Relaxed structures: InSb

Shear strain was applied to InSb between [0001] and [1-100]. The strain is the decrease of the right angle between them, in hundredths of a radian. Only the atoms relaxed in the strained cells.

InSb (P63mc), relaxed in PBEsol+D3(BJ) (VASP):
{"group": "P6_3mc", "cell": {"a": 4.544, "c": 7.483}, "sites": [["In", "2b", "1/3", "2/3", 0.4943], ["Sb", "2b", "1/3", "2/3", 0.1207]]}

InSb (P63mc), relaxed in HSE12 (VASP):
{"group": "P6_3mc", "cell": {"a": 4.604, "c": 7.565}, "sites": [["In", "2b", "1/3", "2/3", 0.4947], ["Sb", "2b", "1/3", "2/3", 0.1203]]}

InSb (P63mc), +1.5% shear strain between [0001] and [1-100], relaxed in r2SCAN (our DFT code):
{"group": "Cm", "cell": {"a": 8.008, "b": 4.623, "c": 7.609, "beta": 90.86}, "sites": [["In", "2a", 0.1661, 0.5, 0.4945], ["In", "2a", 0.3327, 0, 0.9945], ["Sb", "2a", 0.1673, 0.5, 0.1205], ["Sb", "2a", 0.334, 0, 0.6205]]}

InSb (P63mc), +1.5% shear strain between [0001] and [1-100], relaxed in PBEsol (our DFT code):
{"group": "Cm", "cell": {"a": 7.965, "b": 4.598, "c": 7.565, "beta": 90.86}, "sites": [["In", "2a", 0.1661, 0.5, 0.4945], ["In", "2a", 0.3325, 0, 0.9945], ["Sb", "2a", 0.1673, 0.5, 0.1205], ["Sb", "2a", 0.3341, 0, 0.6205]]}

InSb (P63mc), +1.5% shear strain between [0001] and [1-100], relaxed in PBEsol+D3(BJ) (VASP):
{"group": "Cm", "cell": {"a": 7.87, "b": 4.544, "c": 7.483, "beta": 90.86}, "sites": [["In", "2a", 0.166, 0.5, 0.4944], ["In", "2a", 0.3326, 0, 0.9944], ["Sb", "2a", 0.1674, 0.5, 0.1206], ["Sb", "2a", 0.334, 0, 0.6206]]}

InSb (P63mc), +1.5% shear strain between [0001] and [1-100], relaxed in TPSS (VASP):
{"group": "Cm", "cell": {"a": 8.065, "b": 4.656, "c": 7.647, "beta": 90.86}, "sites": [["In", "2a", 0.166, 0.5, 0.4947], ["In", "2a", 0.3327, 0, 0.9947], ["Sb", "2a", 0.1674, 0.5, 0.1203], ["Sb", "2a", 0.3339, 0, 0.6203]]}

InSb (P63mc), +1.5% shear strain between [0001] and [1-100], relaxed in HSE12 (VASP):
{"group": "Cm", "cell": {"a": 7.975, "b": 4.604, "c": 7.567, "beta": 90.86}, "sites": [["In", "2a", 0.1659, 0.5, 0.4947], ["In", "2a", 0.3329, 0, 0.9947], ["Sb", "2a", 0.1674, 0.5, 0.1203], ["Sb", "2a", 0.3338, 0, 0.6203]]}

InSb (P63mc), +3% shear strain between [0001] and [1-100], relaxed in r2SCAN (our DFT code):
{"group": "Cm", "cell": {"a": 8.009, "b": 4.623, "c": 7.61, "beta": 91.72}, "sites": [["In", "2a", 0.1654, 0.5, 0.4945], ["In", "2a", 0.3321, 0, 0.9945], ["Sb", "2a", 0.168, 0.5, 0.1205], ["Sb", "2a", 0.3345, 0, 0.6205]]}

InSb (P63mc), +3% shear strain between [0001] and [1-100], relaxed in PBEsol (our DFT code):
{"group": "Cm", "cell": {"a": 7.966, "b": 4.598, "c": 7.566, "beta": 91.72}, "sites": [["In", "2a", 0.1656, 0.5, 0.4945], ["In", "2a", 0.3318, 0, 0.9945], ["Sb", "2a", 0.1679, 0.5, 0.1205], ["Sb", "2a", 0.3347, 0, 0.6205]]}

InSb (P63mc), +3% shear strain between [0001] and [1-100], relaxed in PBEsol+D3(BJ) (VASP):
{"group": "Cm", "cell": {"a": 7.871, "b": 4.544, "c": 7.484, "beta": 91.72}, "sites": [["In", "2a", 0.1653, 0.5, 0.4943], ["In", "2a", 0.3319, 0, 0.9944], ["Sb", "2a", 0.1682, 0.5, 0.1207], ["Sb", "2a", 0.3346, 0, 0.6207]]}

InSb (P63mc), +3% shear strain between [0001] and [1-100], relaxed in TPSS (VASP):
{"group": "Cm", "cell": {"a": 8.066, "b": 4.656, "c": 7.648, "beta": 91.72}, "sites": [["In", "2a", 0.1655, 0.5, 0.4947], ["In", "2a", 0.332, 0, 0.9947], ["Sb", "2a", 0.168, 0.5, 0.1203], ["Sb", "2a", 0.3345, 0, 0.6203]]}

InSb (P63mc), +3% shear strain between [0001] and [1-100], relaxed in HSE12 (VASP):
{"group": "Cm", "cell": {"a": 7.975, "b": 4.604, "c": 7.567, "beta": 91.72}, "sites": [["In", "2a", 0.165, 0.5, 0.4946], ["In", "2a", 0.3326, 0, 0.9947], ["Sb", "2a", 0.1683, 0.5, 0.1204], ["Sb", "2a", 0.3341, 0, 0.6203]]}

InSb (P63mc), +4.5% shear strain between [0001] and [1-100], relaxed in r2SCAN (our DFT code):
{"group": "Cm", "cell": {"a": 8.01, "b": 4.623, "c": 7.611, "beta": 92.58}, "sites": [["In", "2a", 0.1647, 0.5, 0.4944], ["In", "2a", 0.3316, 0, 0.9945], ["Sb", "2a", 0.1689, 0.5, 0.1206], ["Sb", "2a", 0.3349, 0, 0.6206]]}

InSb (P63mc), +4.5% shear strain between [0001] and [1-100], relaxed in PBEsol (our DFT code):
{"group": "Cm", "cell": {"a": 7.967, "b": 4.598, "c": 7.567, "beta": 92.58}, "sites": [["In", "2a", 0.1647, 0.5, 0.4945], ["In", "2a", 0.3313, 0, 0.9945], ["Sb", "2a", 0.1688, 0.5, 0.1205], ["Sb", "2a", 0.3351, 0, 0.6205]]}

InSb (P63mc), +4.5% shear strain between [0001] and [1-100], relaxed in PBEsol+D3(BJ) (VASP):
{"group": "Cm", "cell": {"a": 7.872, "b": 4.544, "c": 7.485, "beta": 92.58}, "sites": [["In", "2a", 0.1644, 0.5, 0.4943], ["In", "2a", 0.3314, 0, 0.9943], ["Sb", "2a", 0.1691, 0.5, 0.1207], ["Sb", "2a", 0.3351, 0, 0.6207]]}

InSb (P63mc), +4.5% shear strain between [0001] and [1-100], relaxed in TPSS (VASP):
{"group": "Cm", "cell": {"a": 8.067, "b": 4.656, "c": 7.649, "beta": 92.58}, "sites": [["In", "2a", 0.1647, 0.5, 0.4947], ["In", "2a", 0.3315, 0, 0.9947], ["Sb", "2a", 0.1688, 0.5, 0.1203], ["Sb", "2a", 0.335, 0, 0.6203]]}

InSb (P63mc), +4.5% shear strain between [0001] and [1-100], relaxed in HSE12 (VASP):
{"group": "Cm", "cell": {"a": 7.976, "b": 4.604, "c": 7.568, "beta": 92.58}, "sites": [["In", "2a", 0.164, 0.5, 0.4946], ["In", "2a", 0.3325, 0, 0.9947], ["Sb", "2a", 0.1693, 0.5, 0.1204], ["Sb", "2a", 0.3343, 0, 0.6203]]}
